Crystal record: Cd2Hg4TeS3Se2 (P1)

Cd2Hg4TeS3Se2 was derived from CdHg2S2Se (Cmc21) by replacing 25% of the S by Te in an ordered pattern.

Method
We optimised the atoms and lattice with plane-wave r2SCAN in our DFT code. We then ran the hybrid HSE06 (VASP) on the result. For comparison we relaxed it with PBEsol (our DFT code).

Computing times, on virtual CPUs of a shared Intel Xeon server
Method | k-points | One run
r2SCAN (our DFT code) | 4×4×4 | 2.9 min on 2 CPUs
PBEsol (our DFT code) | 4×4×4 | 3.4 min on 2 CPUs
PBE0-1/3 (VASP) | 2×2×2 | not given
HSE06 (VASP) | 2×2×2 | not given
One run is the wall time to compute the 12-atom cell from scratch, at fixed geometry with those k-points, plus any analysis of its bands, orbitals and charges, which differs between methods.

Spin-orbit coupling is left out of the properties listed below, though the crystal holds Hg and Te. The formation energy's elemental references include the S8 molecule.

Structure
The crystal is triclinic (P1). Its primitive cell in extended XYZ format, in Å:
12
Lattice="6.469 -3.7343 -0.0054 6.4691 3.7344 -0.0029 -0.0045 0.0023 7.0603" pbc="T T T"
Te 8.617 -2.489 2.602
S 10.828 -1.207 6.153
S 10.763 1.232 2.604
S 8.637 2.435 6.155
Se 6.43 -1.228 6.135
Se 6.467 1.259 2.575
Cd 6.272 -1.204 3.487
Cd 6.473 1.318 6.966
Hg 2.239 1.202 6.852
Hg 10.863 -1.137 3.582
Hg 10.736 1.215 0.024
Hg 8.679 2.356 3.584

Stability
At 0 K, r2SCAN finds no imaginary vibration at the zone centre. Its r2SCAN energy of mixing from CdHg2S2Se and CdHg2Te2Se in the Cmc21 structure is +9 meV/atom.

Properties
Property | Method and value
Band gap (eV) | r2SCAN gives 0.11, HSE06 gives 0.63, PBEsol gives 0.00
Formation energy (eV/atom) | r2SCAN gives −0.390, PBEsol gives −0.303
Volume per atom (Å³) | r2SCAN gives 28.43, PBEsol gives 27.67
Bulk modulus (GPa) | PBEsol gives 53

The r2SCAN gap is so narrow that the bands may be crossed or inverted. PBE0-1/3 typically makes a semiconductor's gap 1.1 eV too wide. The hybrid PBE0-1/3 in the program VASP disagrees on the band gap, giving 1.82 eV.